Relaxed structures: WNiAl2

In WNiAl2, one Ni atom in 8 was replaced by Cu or Zn. All runs used one cell of 32 atoms, in which the atoms and the lattice relaxed.

WNiAl2 (Fm-3m), relaxed in r2SCAN (VASP):
{"group": "Fm-3m", "cell": {"a": 6.013}, "sites": [["Al", "8c", 0.25, 0.25, 0.25], ["Ni", "4a", 0, 0, 0], ["W", "4b", 0, 0, 0.5]]}

Cu substituting for Ni in WNiAl2 (Fm-3m), 1 in 8, relaxed in r2SCAN (VASP):
{"group": "Fm-3m", "cell": {"a": 12.042}, "sites": [["Al", "32f", 0.1244, 0.1244, 0.3756], ["Al", "32f", 0.1273, 0.1273, 0.1273], ["Cu", "4a", 0, 0, 0], ["Ni", "4b", 0, 0, 0.5], ["Ni", "24d", 0, 0.25, 0.25], ["W", "8c", 0.25, 0.25, 0.25], ["W", "24e", 0, 0, 0.248]]}

Cu substituting for Ni in WNiAl2 (Fm-3m), 1 in 8, relaxed in PBEsol (Quantum ESPRESSO):
{"group": "Fm-3m", "cell": {"a": 12.019}, "sites": [["Al", "32f", 0.1245, 0.1245, 0.3755], ["Al", "32f", 0.1271, 0.1271, 0.1271], ["Cu", "4a", 0, 0, 0], ["Ni", "4b", 0, 0, 0.5], ["Ni", "24d", 0, 0.25, 0.25], ["W", "8c", 0.25, 0.25, 0.25], ["W", "24e", 0, 0, 0.2481]]}

Zn substituting for Ni in WNiAl2 (Fm-3m), 1 in 8, relaxed in r2SCAN (VASP):
{"group": "Fm-3m", "cell": {"a": 12.066}, "sites": [["Al", "32f", 0.1242, 0.1242, 0.3758], ["Al", "32f", 0.129, 0.129, 0.129], ["Ni", "4b", 0, 0, 0.5], ["Ni", "24d", 0, 0.25, 0.25], ["W", "8c", 0.25, 0.25, 0.25], ["W", "24e", 0, 0, 0.2469], ["Zn", "4a", 0, 0, 0]]}

Zn substituting for Ni in WNiAl2 (Fm-3m), 1 in 8, relaxed in PBEsol (Quantum ESPRESSO):
{"group": "Fm-3m", "cell": {"a": 12.043}, "sites": [["Al", "32f", 0.1243, 0.1243, 0.3757], ["Al", "32f", 0.1288, 0.1288, 0.1288], ["Ni", "4b", 0, 0, 0.5], ["Ni", "24d", 0, 0.25, 0.25], ["W", "8c", 0.25, 0.25, 0.25], ["W", "24e", 0, 0, 0.2471], ["Zn", "4a", 0, 0, 0]]}
